Computed properties of Ge2As2O5 (P-3m1)

This crystal was derived from Ge2Sb2O5 (P-3m1; itself made from Ge2As2Te5 by substitution) by replacing Sb by As.

We optimised the atoms and lattice with plane-wave rVV10 in the DFT code, keeping the symmetry. For comparison we relaxed it with r2SCAN+rVV10.

Computing times, on virtual CPUs of a shared Intel Xeon (Granite Rapids) server
Method | k-points | One run
rVV10 | 11×11×3 | 62 s on 1 CPU
r2SCAN+rVV10 | 11×11×3 | 43 s on 1 CPU
One run is the wall time to compute the 9-atom cell from scratch, at fixed geometry with those k-points, plus any analysis of its bands, orbitals and charges, which differs between methods.

A machine-learned potential finds that this structure, once disturbed, distorts and gains at least 391 meV per atom. The density of states is a broadened average over interpolated bands, and can be 20% or more from the value at the Fermi level itself. The orbitals' densities at the program's own Fermi level add up to more than the rVV10 density of states. Two such values in three are over 10% too low, and some by half. The geometry comes from the rVV10 functional, which tends to make lattice constants too large, by up to about 3%.

data_Ge2As2O5
_symmetry_space_group_name_H-M 'P-3m1'
_symmetry_Int_Tables_number 164
_cell_length_a 3.31
_cell_length_b 3.31
_cell_length_c 12.886
_cell_angle_alpha 90
_cell_angle_beta 90
_cell_angle_gamma 120
loop_
_atom_site_label
_atom_site_fract_x
_atom_site_fract_y
_atom_site_fract_z
O1 0.3333 0.6667 0.2837
O2 0.6667 0.3333 0.0976
O3 0 0 0.5
Ge1 0.6667 0.3333 0.3882
As1 0 0 0.1634

Method | Formation energy (eV/atom) | Volume per atom (Å³) | Density of states at E_F (states/eV per atom) | Highest phonon at Γ (cm⁻¹)
rVV10 | −0.827 | 13.59 | 0.04 | 392
r2SCAN+rVV10 | −0.575 | 12.89 | 0.06 | n/a

It has no band gap in rVV10.

At 0 K, rVV10 finds it unstable, with imaginary vibration at the zone centre (down to 228i cm⁻¹).